Relaxed structures: ScIr2

In ScIr2, one Sc atom in 8 was replaced by Mg or Lu. All runs used one cell of 24 atoms, in which the atoms and the lattice relaxed.

ScIr2 (Fd-3m), relaxed in r2SCAN (VASP):
{"group": "Fd-3m", "origin": 2, "cell": {"a": 7.373}, "sites": [["Ir", "16d", 0, 0, 0.5], ["Sc", "8a", 0.125, 0.125, 0.125]]}

Mg substituting for Sc in ScIr2 (Fd-3m), 1 in 8, relaxed in r2SCAN (VASP):
{"group": "P-43m", "cell": {"a": 7.368}, "sites": [["Ir", "4e", 0.3753, 0.3753, 0.3753], ["Ir", "12i", 0.1257, 0.1257, 0.3758], ["Mg", "1a", 0, 0, 0], ["Sc", "3c", 0, 0.5, 0.5], ["Sc", "4e", 0.2464, 0.2464, 0.7536]]}

Mg substituting for Sc in ScIr2 (Fd-3m), 1 in 8, relaxed in PBEsol (GPAW):
{"group": "P-43m", "cell": {"a": 7.318}, "sites": [["Ir", "4e", 0.3753, 0.3753, 0.3753], ["Ir", "12i", 0.1258, 0.1258, 0.3761], ["Mg", "1a", 0, 0, 0], ["Sc", "3c", 0, 0.5, 0.5], ["Sc", "4e", 0.247, 0.247, 0.753]]}

Lu substituting for Sc in ScIr2 (Fd-3m), 1 in 8, relaxed in r2SCAN (VASP):
{"group": "P-43m", "cell": {"a": 7.387}, "sites": [["Ir", "4e", 0.3751, 0.3751, 0.3751], ["Ir", "12i", 0.1259, 0.1259, 0.3768], ["Lu", "1a", 0, 0, 0], ["Sc", "3c", 0, 0.5, 0.5], ["Sc", "4e", 0.2523, 0.2523, 0.7477]]}

Lu substituting for Sc in ScIr2 (Fd-3m), 1 in 8, relaxed in PBEsol (GPAW):
{"group": "P-43m", "cell": {"a": 7.334}, "sites": [["Ir", "4e", 0.3751, 0.3751, 0.3751], ["Ir", "12i", 0.1259, 0.1259, 0.3768], ["Lu", "1a", 0, 0, 0], ["Sc", "3c", 0, 0.5, 0.5], ["Sc", "4e", 0.2522, 0.2522, 0.7478]]}
